Relaxed structures: YS

In YS, every S atom was replaced by O, Se or Te. Each began in the structure of YS, and the atoms and the lattice relaxed within its symmetry.

YS (Fm-3m), relaxed in HSE06 (VASP):
{"group": "Fm-3m", "cell": {"a": 5.497}, "sites": [["S", "4a", 0, 0, 0], ["Y", "4b", 0, 0, 0.5]]}

YO (Fm-3m), relaxed in r2SCAN (VASP):
{"group": "Fm-3m", "cell": {"a": 4.796}, "sites": [["O", "4a", 0, 0, 0], ["Y", "4b", 0, 0, 0.5]]}

YO (Fm-3m), relaxed in PBEsol (VASP):
{"group": "Fm-3m", "cell": {"a": 4.755}, "sites": [["O", "4a", 0, 0, 0], ["Y", "4b", 0, 0, 0.5]]}

YO (Fm-3m), relaxed in HSE06 (VASP):
{"group": "Fm-3m", "cell": {"a": 4.774}, "sites": [["O", "4a", 0, 0, 0], ["Y", "4b", 0, 0, 0.5]]}

YSe (Fm-3m), relaxed in r2SCAN (VASP):
{"group": "Fm-3m", "cell": {"a": 5.758}, "sites": [["Se", "4a", 0, 0, 0], ["Y", "4b", 0, 0, 0.5]]}

YSe (Fm-3m), relaxed in HSE06 (VASP):
{"group": "Fm-3m", "cell": {"a": 5.731}, "sites": [["Se", "4a", 0, 0, 0], ["Y", "4b", 0, 0, 0.5]]}

YTe (Fm-3m), unstable to distortion according to a learned potential, relaxed in r2SCAN (VASP):
{"group": "Fm-3m", "cell": {"a": 6.165}, "sites": [["Te", "4a", 0, 0, 0], ["Y", "4b", 0, 0, 0.5]]}

YTe (Fm-3m), unstable to distortion according to a learned potential, relaxed in HSE06 (VASP):
{"group": "Fm-3m", "cell": {"a": 6.13}, "sites": [["Te", "4a", 0, 0, 0], ["Y", "4b", 0, 0, 0.5]]}

YSe (Fm-3m), held on the lattice of YS, relaxed in r2SCAN (VASP):
{"group": "Fm-3m", "cell": {"a": 5.524}, "sites": [["Se", "4a", 0, 0, 0], ["Y", "4b", 0, 0, 0.5]]}

YSe (Fm-3m), held on the lattice of YS, relaxed in HSE06 (VASP):
{"group": "Fm-3m", "cell": {"a": 5.497}, "sites": [["Se", "4a", 0, 0, 0], ["Y", "4b", 0, 0, 0.5]]}
